Triclinic C10H4O2Se4 from first principles

C10H4O2Se4 was modelled from C10H4O2S4 (P-1) by replacing S by Se. The last HSE06+D3 run on this cell left a force of 0.08 eV/Å, so it isn't at rest in the electronic state that this run found.

VASP relaxed the cell in HSE06+D3, with PBE PAW potentials (H, C, O, Se), a 520 eV cutoff, Gaussian smearing of 0.02 eV, 25% exact exchange screened at 0.2 1/Å, and energies, forces and stresses corrected to twice the k-points along each axis by r2SCAN's change. That geometry also served for mBEEF (VASP).

Computing times, on virtual CPUs of a shared AMD EPYC server
Method | k-points | One run
HSE06+D3 (VASP) | 2×2×2 | not given
r2SCAN+D3(BJ) (our DFT code) | 5×4×4 | 3.4 min on 2 CPUs
mBEEF (VASP) | 5×4×4 | not given
r2SCAN+rVV10 (our DFT code) | 5×4×4 | 1.9 min on 4 CPUs
DD-r2SCANH (VASP) | 2×2×1 | not given
One run is the wall time to compute the 40-atom cell from scratch, at fixed geometry with those k-points, plus any analysis of its bands, orbitals and charges, which differs between methods. One run of DD-r2SCANH (VASP) leaves out the run for its permittivity. Semilocal runs correct the energies, forces and stresses of HSE06+D3 (VASP) for a coarse k-mesh, and a single run's time leaves them out.

HSE06+D3 (VASP): In tests on layered crystals, this functional mostly had a layer's own lattice within 1%, but put the layers 2 to 3% too far apart. mBEEF is a meta-GGA that was fitted to molecules, solids and adsorption together. mBEEF typically makes a semiconductor's gap 0.5 eV too narrow. The HSE06+D3 k-mesh is coarse, which can put its gap about 0.05 eV off.

data_C10H4O2Se4
_symmetry_space_group_name_H-M 'P-1'
_symmetry_Int_Tables_number 2
_cell_length_a 7.453
_cell_length_b 8.328
_cell_length_c 10.047
_cell_angle_alpha 82.62
_cell_angle_beta 80.82
_cell_angle_gamma 73.81
loop_
_atom_site_label
_atom_site_fract_x
_atom_site_fract_y
_atom_site_fract_z
H1 0.7299 0.705 0.0291
H2 0.29 0.3357 0.7223
H3 0.2868 0.1039 0.5925
H4 0.7455 0.1694 0.2852
C1 0.2324 0.8496 0.2008
C2 0.2466 0.0139 0.13
C3 0.2561 0.0397 0.9818
C4 0.2686 0.1935 0.9143
C5 0.2791 0.2158 0.7743
C6 0.2767 0.0855 0.7018
C7 0.7398 0.067 0.231
C8 0.7492 0.0905 0.0909
C9 0.7631 0.2532 0.0192
C10 0.2426 0.7192 0.1295
O1 0.2534 0.1238 0.198
O2 0.7806 0.3667 0.0782
Se1 0.2496 0.4899 0.1803
Se2 0.3688 0.4446 0.3848
Se3 0.1243 0.6425 0.497
Se4 0.2147 0.8757 0.3881

Band gap (eV): HSE06+D3 gives 1.55, mBEEF gives 0.98
Volume per atom (Å³): HSE06+D3 gives 14.72
Harmonic-mean electron mass (m_e): HSE06+D3 gives 2.889

In HSE06+D3 the gap is indirect; the valence edge is mainly Se p. The hybrid DD-r2SCANH in the program VASP disagrees on the band gap, giving 2.42 eV. The machine-learned potential MACE-MPA-0+D3(BJ) has no result, as it relaxes the crystal to another structure.